Relaxed structures: NiFe

A uniaxial stress strained NiFe along [11-20]. Positive strain is tensile. Indices refer to the conventional cell of the ordered crystal (R-3m). On the cubic axes of the simpler crystal in which Fe and Ni aren't told apart, [11-20] is of the type <110>. The atoms and the rest of the lattice relaxed, so that the only stress is the imposed one.

NiFe (R-3m), -2% uniaxial strain along [11-20], spin-polarized, relaxed in PBEsol (VASP):
{"group": "C2/m", "cell": {"a": 4.317, "b": 2.42, "c": 4.344, "beta": 110.09}, "sites": [["Fe", "2a", 0, 0, 0], ["Ni", "2d", 0, 0.5, 0.5]]}

NiFe (R-3m), -1% uniaxial strain along [11-20], spin-polarized, relaxed in PBEsol (VASP):
{"group": "C2/m", "cell": {"a": 4.298, "b": 2.444, "c": 4.328, "beta": 109.71}, "sites": [["Fe", "2a", 0, 0, 0], ["Ni", "2d", 0, 0.5, 0.5]]}

NiFe (R-3m), +1% uniaxial strain along [11-20], spin-polarized, relaxed in PBEsol (VASP):
{"group": "C2/m", "cell": {"a": 4.254, "b": 2.494, "c": 4.295, "beta": 108.87}, "sites": [["Fe", "2a", 0, 0, 0], ["Ni", "2d", 0, 0.5, 0.5]]}

NiFe (R-3m), +2% uniaxial strain along [11-20], spin-polarized, relaxed in PBEsol (VASP):
{"group": "C2/m", "cell": {"a": 4.232, "b": 2.518, "c": 4.276, "beta": 108.38}, "sites": [["Fe", "2a", 0, 0, 0], ["Ni", "2d", 0, 0.5, 0.5]]}

NiFe (R-3m), +2% uniaxial strain along [11-20], other dimensions held, spin-polarized, relaxed in PBEsol (VASP):
{"group": "C2/m", "cell": {"a": 4.276, "b": 2.518, "c": 4.311, "beta": 109.31}, "sites": [["Fe", "2a", 0, 0, 0], ["Ni", "2d", 0, 0.5, 0.5]]}
